Relaxed structures: FePI

One point defect at a time was put into FePI: Fe vacancy; P vacancy. The perfect cell has 24 atoms. Its lattice was held, and the atoms relaxed.

A neutral Fe vacancy in FePI (Pmn21), 24-atom cell, spin-polarized, relaxed in PBEsol:
23
Lattice="0 5.0464 5.8332 0 -5.0464 5.8332 7.0796 -5.0464 0" pbc="T T T"
P 0 -0.061 2.065
Fe 5.258 -4.034 2.959
Fe 1.821 1.012 2.959
I 3.536 -2.31 3.68
I 0 2.704 3.715
I 0 -2.293 3.797
P 5.066 -4.945 4.874
P 2.014 0.101 4.874
P 1.76 -5.001 5.02
P 5.32 0.045 5.02
Fe 3.557 -6.08 5.867
Fe 3.522 -1.034 5.867
Fe 0 4.006 5.913
I 5.356 -7.78 6.615
I 5.315 -2.756 6.625
I 1.724 -2.733 6.615
I 1.765 2.29 6.625
P 3.575 -5.093 7.901
P 3.504 -0.047 7.901
P 0 -0.015 8.055
Fe 5.327 -4.033 8.822
Fe 1.753 1.013 8.822
I 3.543 -2.31 9.513

A neutral P vacancy in FePI (Pmn21), 24-atom cell, spin-polarized, relaxed in PBEsol:
23
Lattice="0 5.0464 5.8332 0 -5.0464 5.8332 7.0796 -5.0464 0" pbc="T T T"
P 0 -0.02 2.063
Fe 5.359 -4.025 2.982
Fe 1.721 1.021 2.982
Fe 1.91 -3.978 3.069
I 0 2.993 3.6
I 0 -2.47 3.661
I 3.566 -2.325 3.727
P 5.342 -5.073 4.911
P 1.738 -0.026 4.911
P 1.832 -4.991 5.037
P 5.247 0.055 5.037
Fe 0 -1.136 5.697
Fe 3.555 -6.068 5.913
Fe 3.525 -1.022 5.913
Fe 0 4.078 5.919
I 5.312 -7.761 6.632
I 5.351 -2.783 6.634
I 1.767 -2.715 6.632
I 1.728 2.263 6.634
P 3.488 -5.075 7.923
P 3.592 -0.028 7.923
Fe 5.169 -3.978 8.902
I 3.513 -2.325 9.56
